Relaxed structures: TaSe2

Shear strain was applied to TaSe2 between [1-100] and [11-20]. The strain is the decrease of the right angle between them, in hundredths of a radian. Only the atoms relaxed in the strained cells.

TaSe2 (R3m), relaxed in rev-vdW-DF2 (CP2K):
{"group": "R3m", "cell": {"a": 3.459, "c": 19.484}, "sites": [["Se", "3a", 0, 0, 0.247], ["Se", "3a", 0, 0, 0.4198], ["Ta", "3a", 0, 0, 0]]}

TaSe2 (R3m), +1.5% shear strain between [1-100] and [11-20], relaxed in r2SCAN+D3(BJ) (our DFT code):
3
Lattice="2.9725 -1.7013 0 -0.0259 -3.4473 0 -0.9822 1.7162 -6.4351" pbc="T T T"
Se 0.982 -1.714 -4.774
Se 1.964 -3.431 -1.658
Ta 0 -0.004 0

TaSe2 (R3m), +1.5% shear strain between [1-100] and [11-20], relaxed in rVV10 (our DFT code):
3
Lattice="3.015 -1.7256 0 -0.0262 -3.4966 0 -0.9963 1.7407 -6.4791" pbc="T T T"
Se 0.996 -1.738 -4.785
Se 1.993 -3.48 -1.691
Ta 0 -0.004 -0.001

TaSe2 (R3m), +1.5% shear strain between [1-100] and [11-20], relaxed in rev-vdW-DF2 (CP2K):
3
Lattice="2.9827 -1.7071 0 -0.0259 -3.4591 0 -0.9856 1.722 -6.4944" pbc="T T T"
Se 0.986 -1.72 -4.809
Se 1.971 -3.442 -1.682
Ta 0 -0.004 -0.001

TaSe2 (R3m), +3% shear strain between [1-100] and [11-20], relaxed in r2SCAN+D3(BJ) (our DFT code):
3
Lattice="2.9596 -1.6789 0 -0.0517 -3.4473 0 -0.9693 1.7087 -6.4351" pbc="T T T"
Se 0.969 -1.704 -4.774
Se 1.939 -3.415 -1.658
Ta 0 -0.008 0

TaSe2 (R3m), +3% shear strain between [1-100] and [11-20], relaxed in rVV10 (our DFT code):
3
Lattice="3.0019 -1.7029 0 -0.0524 -3.4966 0 -0.9832 1.7332 -6.4791" pbc="T T T"
Se 0.983 -1.728 -4.785
Se 1.966 -3.463 -1.691
Ta 0 -0.008 -0.001

TaSe2 (R3m), +3% shear strain between [1-100] and [11-20], relaxed in rev-vdW-DF2 (CP2K):
3
Lattice="2.9697 -1.6846 0 -0.0519 -3.4591 0 -0.9726 1.7145 -6.4944" pbc="T T T"
Se 0.973 -1.71 -4.809
Se 1.945 -3.426 -1.682
Ta 0 -0.008 -0.001

TaSe2 (R3m), +4.5% shear strain between [1-100] and [11-20], relaxed in r2SCAN+D3(BJ) (our DFT code):
3
Lattice="2.9467 -1.6565 0 -0.0776 -3.4473 0 -0.9564 1.7013 -6.4351" pbc="T T T"
Se 0.956 -1.694 -4.774
Se 1.913 -3.398 -1.658
Ta 0 -0.011 0

TaSe2 (R3m), +4.5% shear strain between [1-100] and [11-20], relaxed in rVV10 (our DFT code):
3
Lattice="2.9888 -1.6802 0 -0.0787 -3.4966 0 -0.97 1.7256 -6.4791" pbc="T T T"
Se 0.97 -1.718 -4.785
Se 1.94 -3.447 -1.691
Ta 0 -0.012 -0.001

TaSe2 (R3m), +4.5% shear strain between [1-100] and [11-20], relaxed in HSE06+D3(BJ) (our DFT code):
3
Lattice="2.8994 -1.6299 0 -0.0763 -3.392 0 -0.941 1.674 -6.1504" pbc="T T T"
Se 0.941 -1.667 -4.487
Se 1.882 -3.345 -1.66
Ta -0.001 -0.01 -0.001

TaSe2 (R3m), +4.5% shear strain between [1-100] and [11-20], relaxed in rev-vdW-DF2 (CP2K):
3
Lattice="2.9567 -1.6621 0 -0.0778 -3.4591 0 -0.9596 1.7071 -6.4944" pbc="T T T"
Se 0.96 -1.7 -4.809
Se 1.919 -3.409 -1.682
Ta 0 -0.012 0
